Relaxed structures: CrNi14Cu

One point defect at a time was put into CrNi14Cu: Cr-on-Ni antisite (site 1 of 5); Ni vacancy (site 2 of 5); B interstitial. The perfect cell has 32 atoms. Its lattice was held, and the atoms relaxed.

CrNi14Cu (P4/mmm), spin-polarized, relaxed in PBEsol:
{"group": "P4/mmm", "cell": {"a": 4.915, "c": 6.922}, "sites": [["Cr", "1a", 0, 0, 0], ["Cu", "1c", 0.5, 0.5, 0], ["Ni", "1b", 0, 0, 0.5], ["Ni", "1d", 0.5, 0.5, 0.5], ["Ni", "2e", 0, 0.5, 0.5], ["Ni", "2f", 0, 0.5, 0], ["Ni", "8r", 0.248, 0.248, 0.2501]]}

A neutral Cr-on-Ni antisite (site 1 of 5) in CrNi14Cu (P4/mmm), 32-atom cell, spin-polarized, relaxed in PBEsol (doubtful):
{"group": "I4/mmm", "cell": {"a": 6.951, "c": 13.844}, "sites": [["Cr", "2a", 0, 0, 0], ["Cr", "4e", 0, 0, 0.2506], ["Cu", "4d", 0, 0.5, 0.25], ["Ni", "2b", 0, 0, 0.5], ["Ni", "4c", 0, 0.5, 0], ["Ni", "8f", 0.25, 0.25, 0.25], ["Ni", "8h", 0.248, 0.248, 0], ["Ni", "16n", 0, 0.2465, 0.1249], ["Ni", "16n", 0, 0.2474, 0.3751]]}

A neutral Cr-on-Ni antisite (site 1 of 5) in CrNi14Cu (P4/mmm), 32-atom cell, spin-polarized, relaxed in r2SCAN (doubtful):
{"group": "I4/mmm", "cell": {"a": 7.007, "c": 13.977}, "sites": [["Cr", "2a", 0, 0, 0], ["Cr", "4e", 0, 0, 0.2472], ["Cu", "4d", 0, 0.5, 0.25], ["Ni", "2b", 0, 0, 0.5], ["Ni", "4c", 0, 0.5, 0], ["Ni", "8f", 0.25, 0.25, 0.25], ["Ni", "8h", 0.2496, 0.2496, 0.5], ["Ni", "16n", 0, 0.2493, 0.3771], ["Ni", "16n", 0, 0.2527, 0.124]]}

A neutral Ni vacancy (site 2 of 5) in CrNi14Cu (P4/mmm), 32-atom cell, spin-polarized, relaxed in PBEsol:
{"group": "I4/mmm", "cell": {"a": 6.951, "c": 13.844}, "sites": [["Cr", "4d", 0, 0.5, 0.25], ["Cu", "4e", 0, 0, 0.2505], ["Ni", "2a", 0, 0, 0], ["Ni", "4c", 0, 0.5, 0], ["Ni", "8f", 0.25, 0.25, 0.25], ["Ni", "8h", 0.2499, 0.2499, 0.5], ["Ni", "16n", 0, 0.249, 0.3772], ["Ni", "16n", 0, 0.2529, 0.125]]}

A neutral Ni vacancy (site 2 of 5) in CrNi14Cu (P4/mmm), 32-atom cell, spin-polarized, relaxed in r2SCAN (doubtful):
{"group": "I4/mmm", "cell": {"a": 7.007, "c": 13.977}, "sites": [["Cr", "4d", 0, 0.5, 0.25], ["Cu", "4e", 0, 0, 0.2511], ["Ni", "2a", 0, 0, 0], ["Ni", "4c", 0, 0.5, 0], ["Ni", "8f", 0.25, 0.25, 0.25], ["Ni", "8h", 0.2496, 0.2496, 0.5], ["Ni", "16n", 0, 0.2472, 0.3791], ["Ni", "16n", 0, 0.2497, 0.1233]]}

A neutral B interstitial in CrNi14Cu (P4/mmm), 32-atom cell, spin-polarized, relaxed in PBEsol:
{"group": "Fmm2", "cell": {"a": 9.83, "b": 9.83, "c": 13.844}, "sites": [["B", "4a", 0, 0, 0.3728], ["Cr", "8d", 0.2475, 0, 0.7458], ["Cu", "8c", 0, 0.2498, 0.747], ["Ni", "4a", 0, 0, 0.2382], ["Ni", "4a", 0, 0, 0.5071], ["Ni", "4a", 0, 0, 0.7457], ["Ni", "4a", 0, 0, 0.9983], ["Ni", "8b", 0.25, 0.25, 0.245], ["Ni", "8b", 0.25, 0.25, 0.4998], ["Ni", "8c", 0, 0.2487, 0.998], ["Ni", "8d", 0.2483, 0, 0.9982], ["Ni", "16e", 0.1236, 0.1215, 0.8719], ["Ni", "16e", 0.1265, 0.1248, 0.1216], ["Ni", "16e", 0.127, 0.1249, 0.6232], ["Ni", "16e", 0.1356, 0.1339, 0.3727]]}

A neutral B interstitial in CrNi14Cu (P4/mmm), 32-atom cell, spin-polarized, relaxed in r2SCAN (doubtful):
{"group": "Fmm2", "cell": {"a": 9.909, "b": 9.909, "c": 13.977}, "sites": [["B", "4a", 0, 0, 0.3691], ["Cr", "8d", 0.2494, 0, 0.747], ["Cu", "8c", 0, 0.2494, 0.7471], ["Ni", "4a", 0, 0, 0.2358], ["Ni", "4a", 0, 0, 0.5046], ["Ni", "4a", 0, 0, 0.7464], ["Ni", "4a", 0, 0, 0.9987], ["Ni", "8b", 0.25, 0.25, 0], ["Ni", "8b", 0.25, 0.25, 0.2457], ["Ni", "8c", 0, 0.2487, 0.9983], ["Ni", "8d", 0.248, 0, 0.9986], ["Ni", "16e", 0.123, 0.123, 0.8745], ["Ni", "16e", 0.1256, 0.1261, 0.6212], ["Ni", "16e", 0.1264, 0.127, 0.1196], ["Ni", "16e", 0.1342, 0.1351, 0.3746]]}
